Relaxed structures: LaSi2TaO8

One point defect at a time was put into LaSi2TaO8: Si vacancy (site 2 of 2); La vacancy. The perfect cell has 48 atoms. Its lattice was held, and the atoms relaxed.

A neutral Si vacancy (site 2 of 2) in LaSi2TaO8 (I-4m2), 48-atom cell, relaxed in r2SCAN:
{"group": "I-42m", "cell": {"a": 9.729, "c": 11.969}, "sites": [["La", "8i", 0.2329, 0.2329, 0.6229], ["O", "8i", 0.0516, 0.0516, 0.612], ["O", "8i", 0.0874, 0.0874, 0.0909], ["O", "8i", 0.1502, 0.1502, 0.8014], ["O", "8i", 0.1591, 0.1591, 0.2836], ["O", "16j", 0.0778, 0.4116, 0.153], ["O", "16j", 0.1458, 0.3426, 0.4539], ["Si", "2a", 0, 0, 0], ["Si", "4d", 0, 0.5, 0.25], ["Si", "8i", 0.2475, 0.2475, 0.3733], ["Ta", "4c", 0, 0.5, 0], ["Ta", "4e", 0, 0, 0.2313]]}

A neutral Si vacancy (site 2 of 2) in LaSi2TaO8 (I-4m2), 48-atom cell, relaxed in PBEsol:
{"group": "I-42m", "cell": {"a": 9.71, "c": 11.955}, "sites": [["La", "8i", 0.2327, 0.2327, 0.6228], ["O", "8i", 0.0516, 0.0516, 0.6113], ["O", "8i", 0.088, 0.088, 0.0914], ["O", "8i", 0.1501, 0.1501, 0.8004], ["O", "8i", 0.1586, 0.1586, 0.2827], ["O", "16j", 0.0781, 0.4109, 0.1523], ["O", "16j", 0.1455, 0.3428, 0.4546], ["Si", "2a", 0, 0, 0], ["Si", "4d", 0, 0.5, 0.25], ["Si", "8i", 0.2473, 0.2473, 0.3732], ["Ta", "4c", 0, 0.5, 0], ["Ta", "4e", 0, 0, 0.2315]]}

A neutral La vacancy in LaSi2TaO8 (I-4m2), 48-atom cell, spin-polarized, relaxed in r2SCAN:
{"group": "I-42m", "cell": {"a": 9.729, "c": 11.969}, "sites": [["La", "2a", 0, 0, 0], ["La", "4d", 0, 0.5, 0.25], ["O", "8i", 0.0957, 0.0957, 0.1768], ["O", "8i", 0.1022, 0.1022, 0.6663], ["O", "8i", 0.1638, 0.1638, 0.469], ["O", "8i", 0.171, 0.171, 0.9718], ["O", "16j", 0.0974, 0.3999, 0.5783], ["O", "16j", 0.1652, 0.3315, 0.7773], ["Si", "4c", 0, 0.5, 0], ["Si", "4e", 0, 0, 0.261], ["Si", "8i", 0.2468, 0.2468, 0.3727], ["Ta", "8i", 0.2379, 0.2379, 0.6244]]}

A neutral La vacancy in LaSi2TaO8 (I-4m2), 48-atom cell, spin-polarized, relaxed in PBEsol:
{"group": "I-42m", "cell": {"a": 9.71, "c": 11.955}, "sites": [["La", "2a", 0, 0, 0], ["La", "4d", 0, 0.5, 0.25], ["O", "8i", 0.0967, 0.0967, 0.1753], ["O", "8i", 0.1039, 0.1039, 0.6694], ["O", "8i", 0.1617, 0.1617, 0.4723], ["O", "8i", 0.1702, 0.1702, 0.9727], ["O", "16j", 0.098, 0.4002, 0.5793], ["O", "16j", 0.1658, 0.3328, 0.2783], ["Si", "4c", 0, 0.5, 0], ["Si", "4e", 0, 0, 0.2601], ["Si", "8i", 0.245, 0.245, 0.3753], ["Ta", "8i", 0.2401, 0.2401, 0.6237]]}
